Crystal record: Ti3S3Se2Te (P3m1)

Ti3S3Se2Te was built from Hf3S3Se2Te (P3m1; itself made from HfS2 by substitution) by replacing Hf by Ti.

How was it computed?
r2SCAN+D3(BJ): meta-GGA DFT (VASP), gave the structure
HSE06+D3(BJ): hybrid DFT (VASP), at the r2SCAN+D3(BJ) geometry
rev-vdW-DF2: plane-wave DFT (VASP), relaxed for itself
LDA: plane-wave DFT (GPAW), at the r2SCAN+D3(BJ) geometry

Computing times, on virtual CPUs of a shared Intel Xeon server
Method | k-points | One run
r2SCAN+D3(BJ) (VASP) | 10×10×2 | not given
r2SCAN+D3(BJ) (GPAW) | 10×10×2 | 10 min on 8 CPUs
rev-vdW-DF2 (VASP) | 10×10×2 | not given
LDA (GPAW) | 10×10×2 | 3.6 min on 2 CPUs
MS1 (VASP) | 10×10×2 | not given
r2SCAN+rVV10 (VASP) | 10×10×2 | not given
HSE06+D3(BJ) (VASP) | 10×10×2 | not given
HSE03 (VASP) | 5×5×1 | not given
PBEsol+DMFT (w2dynamics) | 12×12×2 | not given
One run is the wall time to compute the 9-atom cell from scratch, at fixed geometry with those k-points, plus any analysis of its bands, orbitals and charges, which differs between methods. HSE06+D3(BJ) (VASP) takes its exact exchange from every second k-point along each axis. DMFT's k-points and times are for primitive cells, which can have fewer atoms, and one run covers its bands and all the iterations of its loop.

The formation energy's elemental references include the S8 molecule. HSE06+D3(BJ) tends to make a metal's bands too wide and its moments too large, so a GGA is often nearer to measurement. The density of states is a broadened average over interpolated bands, and can be 20% or more from the value at the Fermi level itself.

Where are the atoms?
Trigonal, P3m1 (No. 156), with a = 3.500 Å, c = 18.053 Å
S 1a (0, 0, 0.2554), 1c (2/3, 1/3, 0.0956), 1c (2/3, 1/3, 0.4071)
Se 1a (0, 0, 0.5696), 1c (2/3, 1/3, 0.7399)
Te 1a (0, 0, 0.9206)
Ti 1b (1/3, 2/3, 0.0261), 1b (1/3, 2/3, 0.3313), 1b (1/3, 2/3, 0.6544)

What does the calculation predict?
Property | Method and value
Formation energy (eV/atom) | r2SCAN+D3(BJ) gives −1.360, rev-vdW-DF2 gives −1.240
Volume per atom (Å³) | r2SCAN+D3(BJ) gives 21.28, rev-vdW-DF2 gives 21.04
Density of states at E_F (states/eV per atom) | r2SCAN+D3(BJ) gives 0.28, HSE06+D3(BJ) gives 0.17, rev-vdW-DF2 gives 0.35, LDA gives 0.35

It has no band gap in r2SCAN+D3(BJ), and the states at the Fermi level are mainly Ti d. It has none in HSE06+D3(BJ) either. Dynamical mean-field theory (PBEsol+DMFT in w2dynamics; U = 3.7 eV and J = 0.57 eV on Ti d; a static U of 3 eV on S p and 3 eV on Se p and 2 eV on Te p) describes the paramagnet at 600 K. Such results depend on U and J, and some true Mott insulators stay metals. The paramagnet is a Fermi liquid. It has a mass enhancement of 1.1 and no large unscreened d moment.